Ta3Ni4 (R-3)

Ta3Ni4 was derived from Ti3Ni4 (R-3) by replacing Ti by Ta.

The geometry is from PBE (420 eV cutoff) under symmetry constraints. Values from the machine-learned potential PET-OMat-S and r2SCAN follow a separate relaxation.

Computing times, on virtual CPUs of a shared Intel Xeon (Granite Rapids) server
Method | k-points | One run
PBE | 7×7×7 | 92 s on 4 CPUs
r2SCAN | 7×7×7 | 3.8 min on 2 CPUs
PET-OMat-S | n/a | 2 s on 1 CPU
One run is the wall time to compute the 14-atom cell from scratch, at fixed geometry with those k-points, plus any analysis of its bands, orbitals and charges, which differs between methods.

The density of states is a broadened average over interpolated bands, and can be 20% or more from the value at the Fermi level itself. The properties listed below are for a state with no moment on Ni.

Formation energy (eV/atom): PBE gives −0.195, PET-OMat-S gives −0.207, r2SCAN gives −0.174
Volume per atom (Å³): PBE gives 14.03, PET-OMat-S gives 13.97, r2SCAN gives 13.67
Bulk modulus (GPa): PET-OMat-S gives 210
Density of states within 0.4 eV of E_F (states/eV per atom): PBE gives 0.99, r2SCAN gives 0.90

It has no band gap in PBE, and the states at the Fermi level are mainly Ta d and Ni d.

At 0 K, PET-OMat-S finds it unstable, with imaginary vibration at the zone centre (down to 42i cm⁻¹).

data_Ta3Ni4
_symmetry_space_group_name_H-M 'R-3'
_symmetry_Int_Tables_number 148
_cell_length_a 11.576
_cell_length_b 11.576
_cell_length_c 5.079
_cell_angle_alpha 90
_cell_angle_beta 90
_cell_angle_gamma 120
loop_
_atom_site_label
_atom_site_fract_x
_atom_site_fract_y
_atom_site_fract_z
Ta1 0.4481 0.1612 0.0567
Ni1 0.0548 0.2726 0.2154
Ni2 0 0 0
Ni3 0 0 0.5